Relaxed structures: ScInAlN3

Biaxial strain was applied to ScInAlN3 in the (0001) plane. Positive strain is tensile. The atoms and the rest of the lattice relaxed, so that the only stress is the imposed one.

ScInAlN3 (P3m1), -1% biaxial strain in the (0001) plane, relaxed in PBEsol (VASP):
{"group": "P3m1", "cell": {"a": 3.091, "c": 7.646}, "sites": [["Al", "1b", "1/3", "2/3", 0.9958], ["In", "1c", "2/3", "1/3", 0.3286], ["N", "1a", 0, 0, 0.1392], ["N", "1b", "1/3", "2/3", 0.5109], ["N", "1c", "2/3", "1/3", 0.8479], ["Sc", "1a", 0, 0, 0.6776]]}

ScInAlN3 (P3m1), +1% biaxial strain in the (0001) plane, relaxed in PBEsol (VASP):
{"group": "P3m1", "cell": {"a": 3.153, "c": 7.577}, "sites": [["Al", "1b", "1/3", "2/3", 0.996], ["In", "1c", "2/3", "1/3", 0.3292], ["N", "1a", 0, 0, 0.1396], ["N", "1b", "1/3", "2/3", 0.5108], ["N", "1c", "2/3", "1/3", 0.8469], ["Sc", "1a", 0, 0, 0.6774]]}

ScInAlN3 (P3m1), +2% biaxial strain in the (0001) plane, relaxed in PBEsol (VASP):
{"group": "P3m1", "cell": {"a": 3.184, "c": 7.543}, "sites": [["Al", "1b", "1/3", "2/3", 0.9961], ["In", "1c", "2/3", "1/3", 0.3296], ["N", "1a", 0, 0, 0.1398], ["N", "1b", "1/3", "2/3", 0.5108], ["N", "1c", "2/3", "1/3", 0.8464], ["Sc", "1a", 0, 0, 0.6774]]}

ScInAlN3 (P3m1), +2% biaxial strain in the (0001) plane, other dimensions held, relaxed in PBEsol (VASP):
{"group": "P3m1", "cell": {"a": 3.184, "c": 7.611}, "sites": [["Al", "1b", "1/3", "2/3", 0.9961], ["In", "1c", "2/3", "1/3", 0.3296], ["N", "1a", 0, 0, 0.1398], ["N", "1b", "1/3", "2/3", 0.5108], ["N", "1c", "2/3", "1/3", 0.8464], ["Sc", "1a", 0, 0, 0.6774]]}
